Crystal record: Be2Mg5S4Se3 (R3m)

Be2Mg5S4Se3 was derived from Hg2Zn5S4Se3 (R3m; itself made from ZnS by substitution) by replacing Zn by Mg, then replacing Hg by Be.

The geometry is from r2SCAN (VASP, 450 eV cutoff) under symmetry constraints. Single-point runs followed with the hybrid HSE06 (VASP). Values from PBEsol (VASP) follow a separate relaxation.

Computing times, on virtual CPUs of a shared Intel Xeon server
Method | k-points | One run
r2SCAN (VASP) | 8×8×8 | 3 min on 6 CPUs
PBEsol (VASP) | 8×8×8 | 3.3 min on 2 CPUs
mBJ (VASP) | 8×8×8 | 9.5 min on 2 CPUs
MS1 (VASP) | 8×8×8 | 7.4 min on 2 CPUs
HSE06 (VASP) | 4×4×4 | 6.5 min on 16 CPUs
One run is the wall time to compute the 14-atom cell from scratch, at fixed geometry with those k-points, plus any analysis of its bands, orbitals and charges, which differs between methods. Semilocal runs correct the energies, forces and stresses of HSE06 (VASP) for a coarse k-mesh, and a single run's time leaves them out.

The formation energy's elemental references include the S8 molecule. The HSE06 k-mesh is coarse, which can put its gap about 0.05 eV off.

The crystal is trigonal (R3m). Its primitive cell in extended XYZ format, in Å:
14
Lattice="0.3434 -3.3777 -1.9602 -0.3434 3.3777 -1.9602 22.4924 3.424 1.9602" pbc="T T T"
S 2.019 0.205 0
S 9.013 -0.221 -1.96
S 18.566 3.025 -1.96
S 21.366 2.172 0
Mg 22.089 3.383 -1.96
Mg 2.782 1.42 -1.96
Mg 6.595 -0.467 -1.96
Mg 9.653 2.119 -1.96
Mg 13.121 3.609 0
Se 5.316 1.678 -1.96
Se 12.187 2.376 -1.96
Se 15.679 3.869 0
Be 16.49 2.814 -1.96
Be 19.298 1.962 0

Band gap (eV): r2SCAN gives 3.34, HSE06 gives 3.71, PBEsol gives 2.54
Formation energy (eV/atom): r2SCAN gives −1.359, PBEsol gives −1.145
Volume per atom (Å³): r2SCAN gives 21.60, PBEsol gives 21.44
Harmonic-mean electron mass (m_e): r2SCAN gives 0.273, PBEsol gives 0.246

In r2SCAN the gap is direct; the valence edge is mainly Se p; the conduction edge is mainly S s, Se s and Be s.

At 0 K, the machine-learned potential PET-MAD-S 1.6+D3(BJ) finds no imaginary vibration in a supercell of 56 atoms.